Computed properties of Li4Co3IrTe8 (R-3m)

Li4Co3IrTe8 was built from AgIrTe2 (R-3m) by replacing 75% of the Ir by Co in an ordered pattern, then replacing Ag by Li.

We optimised the atoms and lattice with plane-wave r2SCAN in our DFT code, keeping the symmetry. We then ran the hybrid HSE06 (our DFT code) on the result. For comparison we relaxed it with PBEsol (our DFT code).

Computing times, on virtual CPUs of a shared AMD EPYC server
Method | k-points | One run
r2SCAN (our DFT code) | 5×5×5 | 2 min on 1 CPU
r2SCAN (VASP) | 5×5×5 | not given
PBEsol (our DFT code) | 5×5×5 | 69 s on 1 CPU
r2SCAN+rVV10 (our DFT code) | 5×5×5 | 44 s on 2 CPUs
HSE06 (our DFT code) | 5×5×5 | 64 s on 12 CPUs
PBEsol+DMFT (w2dynamics) | 6×6×6 | not given
One run is the wall time to compute the 16-atom cell from scratch, at fixed geometry with those k-points, plus any analysis of its bands, orbitals and charges, which differs between methods. DMFT's k-points and times are for primitive cells, which can have fewer atoms, and one run covers its bands and all the iterations of its loop.

A machine-learned potential finds that this structure, once disturbed, distorts and gains at least 162 meV per atom. The properties listed below are for a state with no moment on Co. Spin-orbit coupling is left out of the properties listed below, though the crystal holds Ir and Te. The density of states is a broadened average over interpolated bands, and can be 20% or more from the value at the Fermi level itself.

The crystal is trigonal (R-3m). Its primitive cell in POSCAR format:
Li4Co3IrTe8
1.0
-7.8128 0 0
3.9064 -6.7661 0
3.9064 2.2554 7.9363
Li Te Co Ir
4 8 3 1
Direct
0 0 0
0 0.5 0
0.5 0 0
0.5 0.5 0
0.2189 0.1035 0.3342
0.2189 0.6153 0.3342
0.7238 0.1119 0.3358
0.7307 0.6153 0.3342
0.2693 0.3847 0.6658
0.2762 0.8881 0.6642
0.7811 0.3847 0.6658
0.7811 0.8965 0.6658
0 0 0.5
0 0.5 0.5
0.5 0 0.5
0.5 0.5 0.5

At 0 K, PBEsol finds it unstable, with imaginary vibration at the zone centre (down to 96i cm⁻¹).

Method | Band gap (eV) | Formation energy (eV/atom) | Volume per atom (Å³) | Density of states within 0.4 eV of E_F (states/eV per atom)
r2SCAN | 0.02 | −0.326 | 26.22 | n/a
HSE06 | 0.34 | n/a | n/a | n/a
PBEsol | 0.00 | −0.273 | 25.24 | 0.44

r2SCAN+rVV10 in our DFT code disagrees on the density of states within 0.4 eV of E_F, giving 0.29 states/eV per atom. r2SCAN-L in the program VASP has no result, as it failed a test of convergence. Dynamical mean-field theory (PBEsol+DMFT in w2dynamics; U = 7.3 eV and J = 0.88 eV on Co d; a static U of 2 eV on Te p) describes the paramagnet at 600 K. Such results depend on U and J, and some true Mott insulators stay metals. The paramagnet is a Fermi liquid. It has a mass enhancement of 1.1 and no large unscreened d moment.